Tetragonal MgPbZn2Se4 from first principles

MgPbZn2Se4 was built from MgCdZn2Se4 (I-42m) by replacing Cd by Pb.

PBEsol: plane-wave DFT (VASP), gave the structure
HSE06: hybrid DFT (VASP), relaxed for itself
MACE-MPA-0: machine-learned potential, relaxed for itself

Computing times, on virtual CPUs of a shared AMD EPYC server
Method | k-points | One run
PBEsol (VASP) | 6×6×6 | not given
r2SCAN (GPAW) | 6×6×6 | 12 min on 8 CPUs
M05-2X (VASP) | 4×4×4 | not given
HSE06 (VASP) | 3×3×3 | not given
MACE-MPA-0 | n/a | under 1 s on 1 CPU
One run is the wall time to compute the 8-atom cell from scratch, at fixed geometry with those k-points, plus any analysis of its bands, orbitals and charges, which differs between methods. Semilocal runs correct the energies, forces and stresses of HSE06 (VASP) for a coarse k-mesh, and a single run's time leaves them out.

Spin-orbit coupling is left out of the properties listed below, though the crystal holds Pb. The HSE06 k-mesh is coarse, which can put its gap about 0.05 eV off.

The crystal is tetragonal (I-42m). Its primitive cell in JSON:
{"lattice_angstrom": [[-2.9713, 2.9713, 6.0892], [2.9713, -2.9713, 6.0892], [2.9713, 2.9713, -6.0892]], "species": ["Mg", "Zn", "Zn", "Se", "Se", "Se", "Se", "Pb"], "fractional": [[0.0, 0.0, 0.0], [0.25, 0.75, 0.5], [0.75, 0.25, 0.5], [0.9184, 0.368, 0.0], [0.632, 0.632, 0.5504], [0.368, 0.9184, 0.0], [0.0816, 0.0816, 0.4496], [0.5, 0.5, 0.0]]}

Method | Band gap (eV) | Formation energy (eV/atom) | Volume per atom (Å³) | Harmonic-mean electron mass (m_e)
PBEsol | 0.91 | −0.638 | 26.88 | 0.332
HSE06 | 1.68 | −0.817 | 27.57 | 0.313
MACE-MPA-0 | n/a | −0.704 | 28.32 | n/a

In PBEsol the gap is indirect; the valence edge is mainly Se p. M05-2X typically makes a semiconductor's gap 2.1 eV too wide. The hybrid M05-2X in the program VASP disagrees on the band gap, giving 3.91 eV. Local-orbital LDA in the program GPAW disagrees on the harmonic-mean electron mass, giving 0.651 m_e.

At 0 K, PBEsol finds almost no stiffness against one strain.